Computed properties of Ta3Nb2VN6 (P321)

This crystal was built from TaNbN2 (P321; itself made from TaN by substitution) by replacing 33.3% of the Nb by V in an ordered pattern.

Method
We optimised the atoms and lattice with plane-wave PBEsol in VASP, keeping the symmetry. For comparison we relaxed it with the machine-learned potential PET-OMAD-S.

Computing times, on virtual CPUs of a shared server
Method | k-points | One run
PBEsol (VASP) | 7×7×6 | not given
r2SCAN (Quantum ESPRESSO) | 7×7×6 | 9.4 min on 16 CPUs
PET-OMAD-S | n/a | under 1 s on 1 CPU
One run is the wall time to compute the 12-atom cell from scratch, at fixed geometry with those k-points, plus any analysis of its bands, orbitals and charges, which differs between methods.

The density of states is a broadened average over interpolated bands, and can be 20% or more from the value at the Fermi level itself.

Structure
The crystal is trigonal (P321). Its primitive cell in POSCAR format:
Ta3Nb2VN6
1.0
5.1411 0 0
-2.5705 4.4523 0
0 0 5.7487
N V Nb Ta
6 1 2 3
Direct
0.3771 0 0
0.6229 0.6229 0
0 0.3771 0
0.3912 0 0.5
0.6088 0.6088 0.5
0 0.3912 0.5
0 0 0
0.3333 0.6667 0.2479
0.6667 0.3333 0.7521
0.6667 0.3333 0.2474
0 0 0.5
0.3333 0.6667 0.7526

Properties
Method | Formation energy (eV/atom) | Volume per atom (Å³) | Bulk modulus (GPa) | Density of states within 0.4 eV of E_F (states/eV per atom)
PBEsol | −1.338 | 10.97 | n/a | 0.16
PET-OMAD-S | −1.290 | 10.99 | 286 | n/a

It has no band gap in PBEsol, and the states at the Fermi level are mainly V d, Ta d and Nb d.

Stability
At 0 K, PET-OMAD-S finds no imaginary vibration in a supercell of 48 atoms.